Relaxed structures: Pb4SnSe5

In Pb4SnSe5, every Pb atom was replaced by Mg, Cd or Hg. Each began in the structure of Pb4SnSe5, and the atoms and the lattice relaxed within its symmetry.

Mg4SnSe5 (R-3m), relaxed in PBEsol (VASP):
{"group": "R-3m", "cell": {"a": 3.92, "c": 48.599}, "sites": [["Mg", "6c", 0, 0, 0.1987], ["Mg", "6c", 0, 0, 0.4039], ["Se", "3b", 0, 0, 0.5], ["Se", "6c", 0, 0, 0.1026], ["Se", "6c", 0, 0, 0.2941], ["Sn", "3a", 0, 0, 0]]}

Cd4SnSe5 (R-3m), unstable to distortion according to a learned potential, relaxed in PBEsol (VASP):
{"group": "R-3m", "cell": {"a": 4.029, "c": 49.22}, "sites": [["Cd", "6c", 0, 0, 0.199], ["Cd", "6c", 0, 0, 0.4027], ["Se", "3b", 0, 0, 0.5], ["Se", "6c", 0, 0, 0.1007], ["Se", "6c", 0, 0, 0.2975], ["Sn", "3a", 0, 0, 0]]}

Hg4SnSe5 (R-3m), unstable to distortion according to a learned potential, relaxed in PBEsol (VASP):
{"group": "R-3m", "cell": {"a": 4.056, "c": 49.495}, "sites": [["Hg", "6c", 0, 0, 0.199], ["Hg", "6c", 0, 0, 0.4028], ["Se", "3b", 0, 0, 0.5], ["Se", "6c", 0, 0, 0.0997], ["Se", "6c", 0, 0, 0.2999], ["Sn", "3a", 0, 0, 0]]}

Hg4SnSe5 (R-3m), held on the lattice of Pb4SnSe5, relaxed in r2SCAN (VASP):
{"group": "R-3m", "cell": {"a": 4.346, "c": 53.283}, "sites": [["Hg", "6c", 0, 0, 0.196], ["Hg", "6c", 0, 0, 0.4087], ["Se", "3b", 0, 0, 0.5], ["Se", "6c", 0, 0, 0.0977], ["Se", "6c", 0, 0, 0.3041], ["Sn", "3a", 0, 0, 0]]}

Hg4SnSe5 (R-3m), held on the lattice of Pb4SnSe5, relaxed in PBEsol (VASP):
{"group": "R-3m", "cell": {"a": 4.293, "c": 52.613}, "sites": [["Hg", "6c", 0, 0, 0.1975], ["Hg", "6c", 0, 0, 0.4058], ["Se", "3b", 0, 0, 0.5], ["Se", "6c", 0, 0, 0.0984], ["Se", "6c", 0, 0, 0.3024], ["Sn", "3a", 0, 0, 0]]}
